Crystal record: MgIn2SnO4 (P-3m1)

MgIn2SnO4 was modelled from MgCu2SnO4 (P-3m1; itself made from CuInO2 by substitution) by replacing Cu by In.

How was it computed?
Structure relaxed by PBE in the program Quantum ESPRESSO. Relaxed separately: the machine-learned potential MACE-MPA-0.

Computing times, on virtual CPUs of a shared server
Method | k-points | One run
PBE (Quantum ESPRESSO) | 14×14×4 | 4.5 min on 8 CPUs
MACE-MPA-0 | n/a | under 1 s on 1 CPU
One run is the wall time to compute the 8-atom cell from scratch, at fixed geometry with those k-points, plus any analysis of its bands, orbitals and charges, which differs between methods.

The cell's proportions changed by 37% as it relaxed. A machine-learned potential finds that this structure, once disturbed, distorts and gains at least 50 meV per atom. The density of states is a broadened average over interpolated bands, and can be 20% or more from the value at the Fermi level itself.

Where are the atoms?
The crystal is trigonal, P-3m1 (No. 164), with a = 3.209 Å, c = 15.228 Å. Its sites are O 2d (1/3, 2/3, 0.0694), 2d (1/3, 2/3, 0.4321); Mg 1a (0, 0, 0); In 2d (1/3, 2/3, 0.2022); Sn 1b (0, 0, 1/2).

What does the calculation predict?
Property | PBE | MACE-MPA-0
Formation energy (eV/atom) | −1.382 | −1.551
Volume per atom (Å³) | 16.98 | 18.37
Bulk modulus (GPa) | n/a | 33
Density of states at E_F (states/eV per atom) | 0.14 | n/a

It has no band gap in PBE, and the states at the Fermi level are mainly O p, In p and In s. In VASP, PBE gives a volume per atom of 17.37 Å³.

What is known of its stability?
At 0 K, MACE-MPA-0 finds no imaginary vibration in a supercell of 32 atoms.